La2MnCuSi4 (Amm2)

La2MnCuSi4 was derived from La2NiCuSi4 (Amm2) by replacing Ni by Mn.

We optimised the atoms and lattice with plane-wave r2SCAN in VASP, keeping the symmetry. We then ran LDA (GPAW) on the result. For comparison we relaxed it with PBEsol (VASP) and the machine-learned potential MACE-MPA-0.

Computing times, on virtual CPUs of a shared Intel Xeon server
Method | k-points | One run
r2SCAN (VASP) | 9×9×9 | not given
PBEsol (VASP) | 9×9×9 | not given
LDA (GPAW) | 9×9×9 | 22 min on 8 CPUs
MACE-MPA-0 | n/a | under 1 s on 1 CPU
One run is the wall time to compute the 8-atom cell from scratch, at fixed geometry with those k-points, plus any analysis of its bands, orbitals and charges, which differs between methods.

r2SCAN tends to overstate a metal's moments. The formation energy's elemental references include antiferromagnetic fcc Mn. The density of states is a broadened average over interpolated bands, and can be 20% or more from the value at the Fermi level itself. The spins were started parallel, and another order may lie lower.

Property | r2SCAN | PBEsol | MACE-MPA-0 | LDA
Formation energy (eV/atom) | −0.607 | −0.612 | −0.605 | n/a
Spin moment per atom (μB) | 0.42 | 0.30 | n/a | 0.32
Volume per atom (Å³) | 19.26 | 18.32 | 19.11 | n/a
Bulk modulus (GPa) | n/a | n/a | 82 | n/a
Density of states at E_F (states/eV per atom) | 0.38 | 0.65 | n/a | 0.64

It has no band gap in r2SCAN.

At 0 K, MACE-MPA-0 finds no imaginary vibration in a supercell of 32 atoms.

The crystal is orthorhombic, Amm2 (No. 38), with a = 4.133 Å, b = 4.384 Å, c = 17.001 Å. Its sites are Si 2a (0, 0, 0.3565), 2a (0, 0, 0.6451), 2b (1/2, 0, 0.5704), 2b (1/2, 0, 0.8627); Mn 2a (0, 0, 0.7907); Cu 2b (1/2, 0, 0.4316); La 2a (0, 0, 0.0005), 2b (1/2, 0, 0.2108).